Relaxed structures: Sr6S5Se

In Sr6S5Se, a fraction x of the S atoms was replaced by Te. Every composition used one cell of 12 atoms with 5 of these sites, and the atoms and the lattice relaxed.

Sr6S5Se (C2/m), relaxed in PBEsol (GPAW):
{"group": "C2/m", "cell": {"a": 7.366, "b": 12.758, "c": 7.365, "beta": 109.48}, "sites": [["S", "2d", 0, 0.5, 0.5], ["S", "4g", 0, 0.3333, 0], ["S", "4h", 0, 0.1658, 0.5], ["Se", "2a", 0, 0, 0], ["Sr", "4i", 0.2455, 0.5, 0.2534], ["Sr", "8j", 0.2463, 0.3305, 0.7476]]}

Sr6TeS4Se (C2/m), relaxed in PBEsol (GPAW):
{"group": "C2/m", "cell": {"a": 7.512, "b": 12.997, "c": 7.507, "beta": 109.82}, "sites": [["S", "4g", 0, 0.3356, 0], ["S", "4h", 0, 0.1661, 0.5], ["Se", "2a", 0, 0, 0], ["Sr", "4i", 0.2423, 0, 0.756], ["Sr", "8j", 0.243, 0.1776, 0.2463], ["Te", "2d", 0, 0.5, 0.5]]}

Sr6TeS4Se (C2/m), relaxed in r2SCAN (VASP):
{"group": "C2/m", "cell": {"a": 7.608, "b": 13.16, "c": 7.602, "beta": 109.81}, "sites": [["S", "4g", 0, 0.335, 0], ["S", "4h", 0, 0.1662, 0.5], ["Se", "2a", 0, 0, 0], ["Sr", "4i", 0.2423, 0, 0.7562], ["Sr", "8j", 0.243, 0.1774, 0.2464], ["Te", "2d", 0, 0.5, 0.5]]}

Sr6Te4SSe (C2/m), relaxed in PBEsol (GPAW):
{"group": "C2/m", "cell": {"a": 7.894, "b": 13.694, "c": 7.892, "beta": 110.01}, "sites": [["S", "2d", 0, 0.5, 0.5], ["Se", "2a", 0, 0, 0], ["Sr", "4i", 0.2449, 0.5, 0.2527], ["Sr", "8j", 0.2458, 0.3468, 0.7464], ["Te", "4g", 0, 0.3289, 0], ["Te", "4h", 0, 0.1693, 0.5]]}
